Relaxed structures: Ni3Au

In Ni3Au, every Ni atom was replaced by Fe, Ag or Pt. Each began in the structure of Ni3Au, and the atoms and the lattice relaxed within its symmetry.

Ni3Au (Pm-3m), spin-polarized, relaxed in r2SCAN (GPAW):
{"group": "Pm-3m", "cell": {"a": 3.677}, "sites": [["Au", "1b", 0.5, 0.5, 0.5], ["Ni", "3d", 0, 0, 0.5]]}

Ni3Au (Pm-3m), spin-polarized, relaxed in WC (SIESTA):
{"group": "Pm-3m", "cell": {"a": 3.646}, "sites": [["Au", "1b", 0.5, 0.5, 0.5], ["Ni", "3d", 0, 0, 0.5]]}

Fe3Au (Pm-3m), spin-polarized, relaxed in r2SCAN (GPAW):
{"group": "Pm-3m", "cell": {"a": 3.801}, "sites": [["Au", "1b", 0.5, 0.5, 0.5], ["Fe", "3d", 0, 0, 0.5]]}

Fe3Au (Pm-3m), spin-polarized, relaxed in WC (SIESTA):
{"group": "Pm-3m", "cell": {"a": 3.731}, "sites": [["Au", "1b", 0.5, 0.5, 0.5], ["Fe", "3d", 0, 0, 0.5]]}

Ag3Au (Pm-3m), relaxed in WC (SIESTA):
{"group": "Pm-3m", "cell": {"a": 4.063}, "sites": [["Ag", "3d", 0, 0, 0.5], ["Au", "1b", 0.5, 0.5, 0.5]]}

Pt3Au (Pm-3m), relaxed in WC (SIESTA):
{"group": "Pm-3m", "cell": {"a": 3.973}, "sites": [["Au", "1b", 0.5, 0.5, 0.5], ["Pt", "3d", 0, 0, 0.5]]}

Pt3Au (Pm-3m), held on the lattice of Ni3Au, relaxed in PBEsol (Quantum ESPRESSO):
{"group": "Pm-3m", "cell": {"a": 3.639}, "sites": [["Au", "1b", 0.5, 0.5, 0.5], ["Pt", "3d", 0, 0, 0.5]]}

Pt3Au (Pm-3m), held on the lattice of Ni3Au, relaxed in WC (SIESTA):
{"group": "Pm-3m", "cell": {"a": 3.647}, "sites": [["Au", "1b", 0.5, 0.5, 0.5], ["Pt", "3d", 0, 0, 0.5]]}
